Computed properties of VGeSb (I4mm)

VGeSb was derived from NbGeAs (I4mm) by replacing Nb by V, then replacing As by Sb.

Method
r2SCAN: meta-GGA DFT (our DFT code), gave the structure
G0W0@PBEsol: many-body GW (VASP), at the r2SCAN geometry
PBEsol: plane-wave DFT (our DFT code), relaxed for itself

Computing times, on virtual CPUs of a shared AMD EPYC server
Method | k-points | One run
r2SCAN (our DFT code) | 13×13×13 | 51 s on 1 CPU
PBEsol (our DFT code) | 13×13×13 | 38 s on 1 CPU
SCAN (VASP) | 13×13×13 | not given
HSE06 (our DFT code) | 11×11×11 | 44 s on 6 CPUs
HSEsol (our DFT code) | 11×11×11 | 36 s on 6 CPUs
G0W0@PBEsol (VASP) | 10×10×10 | not given
RPA@r2SCAN (VASP) | n/a | not given
PBEsol+DMFT (w2dynamics) | 16×16×16 | not given
One run is the wall time to compute the 3-atom cell from scratch, at fixed geometry with those k-points, plus any analysis of its bands, orbitals and charges, which differs between methods. G0W0@PBEsol (VASP) takes its exchange and screening from every second k-point along each axis. The RPA's time for a cell covers about twenty starts of its program, on the primitive cell and several k-meshes, which count as one run. DMFT's k-points and times are for primitive cells, which can have fewer atoms, and one run covers its bands and all the iterations of its loop.

The density of states is a broadened average over interpolated bands, and can be 20% or more from the value at the Fermi level itself.

Structure
The crystal is tetragonal (I4mm). Its primitive cell in POSCAR format:
VGeSb
1.0
-3.4171 0 0
0 3.4171 0
1.7086 -1.7086 -4.386
Ge Sb V
1 1 1
Direct
0.652 0.652 0.304
0.3433 0.3433 0.6866
0.016 0.016 0.0319

Stability
At 0 K, r2SCAN finds no imaginary vibration at the zone centre. In r2SCAN it is unstable against its elements. The RPA's numerical error is about 5 meV per atom in a crystal with a clear gap and 15 in one without, or at times three times that, so it doesn't resolve smaller differences. In RPA@r2SCAN (VASP), at the r2SCAN geometry, this crystal's formation energy from the elements is −0.025 eV/atom.

Properties
Property | Method and value
Formation energy (eV/atom) | r2SCAN gives 0.060, PBEsol gives −0.066
Volume per atom (Å³) | r2SCAN gives 17.07, PBEsol gives 16.76
Bulk modulus (GPa) | PBEsol gives 120
Density of states at E_F (states/eV per atom) | r2SCAN gives 0.51, G0W0@PBEsol gives 0.60, PBEsol gives 0.60
Shear modulus (GPa) | PBEsol gives 82
Debye temperature from elasticity (K) | PBEsol gives 410

It has no band gap in r2SCAN, and the states at the Fermi level are mainly V d. It has none in HSE06 or HSEsol either. The hybrid HSEsol in our DFT code disagrees on the density of states at E_F, giving 0.18 states/eV per atom. The hybrid HSE06 in our DFT code disagrees on the density of states at E_F, giving 0.18 states/eV per atom. Dynamical mean-field theory (PBEsol+DMFT in w2dynamics; U = 4.9 eV and J = 0.64 eV on V d; a static U of 2 eV on Sb p) describes the paramagnet at 600 K. Such results depend on U and J, and some true Mott insulators stay metals. The paramagnet is a Fermi liquid. It has a mass enhancement of 1.3 and no large unscreened d moment.